Relaxed structures: YScFe4

Biaxial strain was applied to YScFe4 in the (001) plane. Positive strain is tensile. The atoms and the rest of the lattice relaxed, so that the only stress is the imposed one.

YScFe4 (F-43m), -0.5% biaxial strain in the (001) plane, spin-polarized, relaxed in PBEsol:
{"group": "I-4m2", "cell": {"a": 4.916, "c": 7.024}, "sites": [["Fe", "8i", 0, 0.2489, 0.6247], ["Sc", "2c", 0, 0.5, 0.25], ["Y", "2a", 0, 0, 0]]}

YScFe4 (F-43m), -1% biaxial strain in the (001) plane, spin-polarized, relaxed in PBEsol:
{"group": "I-4m2", "cell": {"a": 4.892, "c": 7.061}, "sites": [["Fe", "8i", 0, 0.2487, 0.625], ["Sc", "2c", 0, 0.5, 0.25], ["Y", "2a", 0, 0, 0]]}

YScFe4 (F-43m), -1.5% biaxial strain in the (001) plane, spin-polarized, relaxed in PBEsol:
{"group": "I-4m2", "cell": {"a": 4.867, "c": 7.098}, "sites": [["Fe", "8i", 0, 0.2485, 0.6252], ["Sc", "2c", 0, 0.5, 0.25], ["Y", "2a", 0, 0, 0]]}

YScFe4 (F-43m), -1.5% biaxial strain in the (001) plane, other dimensions held, spin-polarized, relaxed in PBEsol:
{"group": "I-4m2", "cell": {"a": 4.867, "c": 6.988}, "sites": [["Fe", "8i", 0, 0.2488, 0.6248], ["Sc", "2c", 0, 0.5, 0.25], ["Y", "2a", 0, 0, 0]]}
